Computed properties of Fe6Ga2N (P4/mmm)

The starting structure is a calculated one, made by putting other elements into a structure from the Materials Project or the Crystallography Open Database and relaxing it with the learned potential PET-OMat.

Method
We optimised the atoms and lattice with plane-wave PBEsol in VASP, keeping the symmetry. We then ran the hybrid HSE06 (VASP) on the result. For comparison we relaxed it with the machine-learned potential SevenNet-l3i5 and r2SCAN (VASP).

Computing times, on virtual CPUs of a shared Intel Xeon server
Method | k-points | One run
PBEsol (VASP) | 8×8×4 | not given
r2SCAN (VASP) | 8×8×4 | not given
HSE06 (VASP) | 5×5×2 | not given
SevenNet-l3i5 | n/a | 1.1 s on 1 CPU
PBEsol+DMFT (w2dynamics) | 12×12×8 | 18 min on 8 CPUs
One run is the wall time to compute the 9-atom cell from scratch, at fixed geometry with those k-points, plus any analysis of its bands, orbitals and charges, which differs between methods. DMFT's k-points and times are for primitive cells, which can have fewer atoms, and one run covers its bands and all the iterations of its loop.

The density of states is a broadened average over interpolated bands, and can be 20% or more from the value at the Fermi level itself. The spins were started parallel, and another order may lie lower. The k-mesh alone can make changes of about 3% in the density of states, so its trend here is hardly resolved.

Structure
Tetragonal, P4/mmm (No. 123), with a = 3.703 Å, c = 7.050 Å
N 1a (0, 0, 0)
Fe 2e (0, 1/2, 1/2), 2f (0, 1/2, 0), 2g (0, 0, 0.268)
Ga 2h (1/2, 1/2, 0.254)

Stability
At 0 K, SevenNet-l3i5 finds it unstable, with imaginary vibration at the zone centre (down to 184i cm⁻¹).

Properties
Formation energy (eV/atom): PBEsol gives −0.224, SevenNet-l3i5 gives −0.214
Spin moment per atom (μB): PBEsol gives 1.01, HSE06 gives 1.36, r2SCAN gives 1.65
Volume per atom (Å³): PBEsol gives 10.74, SevenNet-l3i5 gives 11.27
Bulk modulus (GPa): SevenNet-l3i5 gives 196
Density of states at E_F (states/eV per atom): PBEsol gives 0.77, r2SCAN gives 0.52

It has no band gap in PBEsol, and the states at the Fermi level are mainly Fe d. Dynamical mean-field theory (PBEsol+DMFT in w2dynamics; U = 7.2 eV and J = 0.82 eV on Fe d; a static U of 6 eV on N p) describes the paramagnet at 600 K. Such results depend on U and J, and some true Mott insulators stay metals. The paramagnet is a bad metal, in which d electrons of Fe scatter too strongly to form quasiparticles, so it has no mass enhancement. It has unscreened d moments of up to 1.7 μB.